Magnetic moments of LaNiGe (P21/c)

The starting structure is that of EuPdGe (P21/c), with Pd replaced by Ni, and Eu replaced by La.

VASP relaxed the atoms and the lattice in PBE, with PBE PAW potentials (Ni_pv, Ge_d, La), a 520 eV cutoff, Gaussian smearing of 0.1 eV and 5×4×4 k-points along the computed cell's own vectors. The spins are collinear and spin–orbit coupling is left out, so no moment has an orbital part. An atom's moment is the part within a sphere round it, so the atoms' moments needn't add up to the cell's.

Computing times, on virtual CPUs of a shared server
Method | k-points | Work | Runs | Total CPU time
PBE (VASP) | 5×4×4 | 1 cell of 12 atoms, relaxed | 7 | 16 h
A total includes any relaxation, mostly from another method's geometry, and further runs for band edges, spin states, other properties or references, whose cells and meshes can differ.

The PBE formation energy is against the pure elements, each relaxed by the same method, and has no fitted corrections. In a test on known compounds, such values lay typically 0.05 eV per atom from measured enthalpies, and over 0.18 in one case of ten. It doesn't show whether the crystal is stable against other compounds.

The crystal is monoclinic, P21/c (No. 14), with a = 6.115 Å, b = 6.310 Å, c = 7.640 Å, β = 122.2°. These and the sites are of the conventional cell, and the computed one has 12 atoms.

Element | Site | Position | Spin moment in PBE (μB)
Ni | 4e | 0.6207, 0.4052, 0.1752 | 0.00
Ge | 4e | 0.2692, 0.6434, 0.0767 | 0.00
La | 4e | 0.2039, 0.3596, 0.4070 | 0.00

Net spin moment of the 12-atom cell: PBE gives 0.00 μB
Formation energy: PBE gives −0.700 eV/atom
Volume: PBE gives 20.79 Å³ per atom

In PBE the state given has no atom with a moment of 0.1 μB or more, and no gap or one of under 0.1 eV. Its spins started with sizes of 1.5 μB on Ni. The crystal was first relaxed from a start with parallel spins, and two other patterns of signs were then tried at that geometry. Both ended with much the same moments as the first. An order that wasn't tried may lie lower. The relaxation kept the symmetry of the atoms and their starting spins. Any distortions of under 0.02 Å were then averaged out.